Relaxed structures: AuCuSn8

A uniaxial stress strained AuCuSn8 along [010]. Positive strain is tensile. Indices refer to the conventional cell of the ordered crystal (C222). The atoms and the rest of the lattice relaxed, so that the only stress is the imposed one.

AuCuSn8 (C222), -1.6% uniaxial strain along [010], relaxed in PBE (VASP):
{"group": "C222", "cell": {"a": 6.587, "b": 11.639, "c": 6.619}, "sites": [["Au", "2c", 0, 0.5, 0.5], ["Cu", "2a", 0, 0, 0], ["Sn", "8l", 0.1566, 0.1282, 0.6766], ["Sn", "8l", 0.1718, 0.3746, 0.1605]]}

AuCuSn8 (C222), -0.8% uniaxial strain along [010], relaxed in PBE (VASP):
{"group": "C222", "cell": {"a": 6.568, "b": 11.734, "c": 6.604}, "sites": [["Au", "2c", 0, 0.5, 0.5], ["Cu", "2a", 0, 0, 0], ["Sn", "8l", 0.1577, 0.1282, 0.677], ["Sn", "8l", 0.1726, 0.3743, 0.161]]}

AuCuSn8 (C222), +0.8% uniaxial strain along [010], relaxed in PBE (VASP):
{"group": "C222", "cell": {"a": 6.532, "b": 11.923, "c": 6.562}, "sites": [["Au", "2c", 0, 0.5, 0.5], ["Cu", "2a", 0, 0, 0], ["Sn", "8l", 0.1608, 0.1285, 0.678], ["Sn", "8l", 0.1748, 0.3734, 0.1625]]}

AuCuSn8 (C222), +1.6% uniaxial strain along [010], relaxed in PBE (VASP):
{"group": "C222", "cell": {"a": 6.512, "b": 12.018, "c": 6.533}, "sites": [["Au", "2c", 0, 0.5, 0.5], ["Cu", "2a", 0, 0, 0], ["Sn", "8l", 0.1627, 0.1291, 0.6793], ["Sn", "8l", 0.1762, 0.3726, 0.164]]}

AuCuSn8 (C222), +1.6% uniaxial strain along [010], other dimensions held, relaxed in PBE (VASP):
{"group": "C222", "cell": {"a": 6.55, "b": 12.018, "c": 6.585}, "sites": [["Au", "2c", 0, 0.5, 0.5], ["Cu", "2a", 0, 0, 0], ["Sn", "8l", 0.1621, 0.1283, 0.6783], ["Sn", "8l", 0.1758, 0.3736, 0.1629]]}
